Crystal record: YCoNiAs2 (P4/nmm)

YCoNiAs2 was derived from LaCoNiAs2 (P4/nmm) by replacing La by Y.

We optimised the atoms and lattice with plane-wave r2SCAN in VASP, keeping the symmetry. For comparison we relaxed it with the machine-learned potential MACE-MPA-0 and SOGGA (VASP).

Computing times, on virtual CPUs of a shared AMD EPYC server
Method | k-points | One run
r2SCAN (VASP) | 8×8×4 | not given
r2SCAN (GPAW) | 8×8×4 | 5.5 min on 8 CPUs
SOGGA (VASP) | 8×8×4 | not given
MACE-MPA-0 | n/a | under 1 s on 1 CPU
PBEsol+DMFT (w2dynamics) | 8×8×4 | not given
One run is the wall time to compute the 10-atom cell from scratch, at fixed geometry with those k-points, plus any analysis of its bands, orbitals and charges, which differs between methods. DMFT's k-points and times are for primitive cells, which can have fewer atoms, and one run covers its bands and all the iterations of its loop.

The properties listed below are for a state with no moment on Co or Ni. SOGGA is a GGA for solids, which keeps the gradient expansion to second order. The density of states is a broadened average over interpolated bands, and can be 20% or more from the value at the Fermi level itself.

Property | r2SCAN | MACE-MPA-0 | SOGGA
Formation energy (eV/atom) | −0.815 | −0.769 | −0.867
Volume per atom (Å³) | 15.60 | 15.89 | 15.13
Bulk modulus (GPa) | n/a | 128 | n/a
Density of states at E_F (states/eV per atom) | 0.45 | n/a | 0.49

It has no band gap in r2SCAN, and the states at the Fermi level are mainly Ni d and Co d. Dynamical mean-field theory (PBEsol+DMFT in w2dynamics; U = 7.3 eV and J = 0.88 eV on Co d; U = 8.5 eV and J = 0.93 eV on Ni d; a static U of 2 eV on As p) describes the paramagnet at 600 K. Such results depend on U and J, and some true Mott insulators stay metals. The paramagnet is a Fermi liquid. It has a mass enhancement of 1.3 and no large unscreened d moment.

At 0 K, MACE-MPA-0 finds no imaginary vibration in a supercell of 40 atoms.

The crystal is tetragonal (P4/nmm). Its primitive cell in POSCAR format:
YCoNiAs2
1.0
4.0971 0 0
0 4.0971 0
0 0 9.2914
Co Ni As Y
2 2 4 2
Direct
0.5 0 0.6135
0 0.5 0.3865
0 0 0
0.5 0.5 0
0 0 0.5
0.5 0.5 0.5
0.5 0 0.8623
0 0.5 0.1377
0.5 0 0.2509
0 0.5 0.7491